Relaxed structures: ZrSn3S8

Sheets with different numbers of layers were taken from layered ZrSn3S8, stacked as in the bulk. Each sheet stands free in vacuum, and its atoms and in-plane lattice relaxed.

A sheet of ZrSn3S8 (P2/m), 1 layer, relaxed in PBE+D3(BJ) (GPAW):
12
Lattice="3.6523 0 0 0 12.7074 0 0 0 15.9825" pbc="T T F"
S 1.826 1.114 6.476
S 0 4.285 6.532
S 1.826 7.444 6.548
S 0 10.618 6.49
Sn 0 0.059 7.936
Zr 1.826 3.238 7.991
Sn 0 6.417 8.046
Sn 1.826 9.592 7.991
S 1.826 11.74 9.435
S 0 2.192 9.45
S 1.826 5.362 9.506
S 0 8.566 9.492

A sheet of ZrSn3S8 (P2/m), 2 layers, relaxed in PBE+D3(BJ) (GPAW):
24
Lattice="3.6521 0 0 0 12.711 0 0 0 21.774" pbc="T T F"
S 1.826 1.109 6.466
S 0 4.3 6.495
S 1.826 7.47 6.537
S 0 10.631 6.498
Sn 0 0.071 7.942
Zr 1.826 3.249 7.946
Sn 0 6.429 8.023
Sn 1.826 9.609 7.998
S 0 2.222 9.423
S 1.826 11.76 9.44
S 1.826 5.364 9.468
S 0 8.572 9.488
S 1.826 1.197 12.334
S 0 4.385 12.286
S 1.826 7.594 12.306
S 0 10.735 12.351
Sn 0 0.175 13.832
Sn 1.826 3.348 13.776
Sn 0 6.528 13.751
Zr 1.826 9.709 13.828
S 1.826 5.488 15.237
S 0 2.327 15.276
S 0 8.657 15.279
S 1.826 11.848 15.308
